Relaxed structures: AgGe2As3

In AgGe2As3, every Ge atom was replaced by Si or Pb. Each began in the structure of AgGe2As3, and the atoms and the lattice relaxed within its symmetry.

AgGe2As3 (Cc), relaxed in PBEsol (GPAW):
{"group": "Cc", "cell": {"a": 7.008, "b": 12.241, "c": 6.982, "beta": 108.1}, "sites": [["Ag", "4a", 0.0003, 0.0848, 0.9992], ["As", "4a", 0.375, 0.245, 0.6241], ["As", "4a", 0.379, 0.0793, 0.1304], ["As", "4a", 0.3817, 0.4116, 0.1223], ["Ge", "4a", 0.0198, 0.4173, 0.0056], ["Ge", "4a", 0.4976, 0.2462, 0.0029]]}

AgSi2As3 (Cc), relaxed in r2SCAN (VASP):
{"group": "Cc", "cell": {"a": 6.856, "b": 12.048, "c": 6.785, "beta": 107.82}, "sites": [["Ag", "4a", 0.0044, 0.0791, 0.0131], ["As", "4a", 0.3682, 0.2407, 0.6213], ["As", "4a", 0.3731, 0.3993, 0.1216], ["As", "4a", 0.3932, 0.0765, 0.1292], ["Si", "4a", 0.0212, 0.4146, 0.0015], ["Si", "4a", 0.4934, 0.2432, 0.9978]]}

AgSi2As3 (Cc), relaxed in PBEsol (GPAW):
{"group": "Cc", "cell": {"a": 6.844, "b": 11.998, "c": 6.794, "beta": 107.86}, "sites": [["Ag", "4a", 0.0033, 0.0823, 0.009], ["As", "4a", 0.369, 0.241, 0.6223], ["As", "4a", 0.3764, 0.4035, 0.1216], ["As", "4a", 0.3894, 0.0774, 0.1301], ["Si", "4a", 0.0211, 0.4157, 0.0027], ["Si", "4a", 0.4942, 0.244, 0.9988]]}

AgPb2As3 (Cc), relaxed in PBEsol (GPAW):
{"group": "Cc", "cell": {"a": 7.521, "b": 13.088, "c": 7.552, "beta": 109.81}, "sites": [["Ag", "4a", 0.4915, 0.4138, 0.4881], ["As", "4a", 0.3534, 0.0837, 0.1213], ["As", "4a", 0.3884, 0.256, 0.6213], ["As", "4a", 0.4005, 0.4306, 0.1371], ["Pb", "4a", 0.0013, 0.246, 0.5084], ["Pb", "4a", 0.0183, 0.4204, 0.0082]]}

AgPb2As3 (Cc), held on the lattice of AgGe2As3, relaxed in r2SCAN (VASP):
{"group": "Cc", "cell": {"a": 7.025, "b": 12.291, "c": 6.982, "beta": 107.96}, "sites": [["Ag", "4a", 0.4091, 0.3579, 0.5498], ["As", "4a", 0.1433, 0.0506, 0.6387], ["As", "4a", 0.1829, 0.1909, 0.3941], ["As", "4a", 0.4265, 0.0856, 0.2465], ["Pb", "4a", 0.212, 0.4453, 0.1491], ["Pb", "4a", 0.2797, 0.2294, 0.9063]]}

AgPb2As3 (Cc), held on the lattice of AgGe2As3, relaxed in PBEsol (GPAW):
{"group": "Cc", "cell": {"a": 7.014, "b": 12.239, "c": 6.982, "beta": 108.16}, "sites": [["Ag", "4a", 0.4089, 0.3572, 0.5549], ["As", "4a", 0.1401, 0.0448, 0.6327], ["As", "4a", 0.185, 0.191, 0.3935], ["As", "4a", 0.4322, 0.0895, 0.2493], ["Pb", "4a", 0.2168, 0.4438, 0.1563], ["Pb", "4a", 0.2702, 0.2276, 0.8978]]}
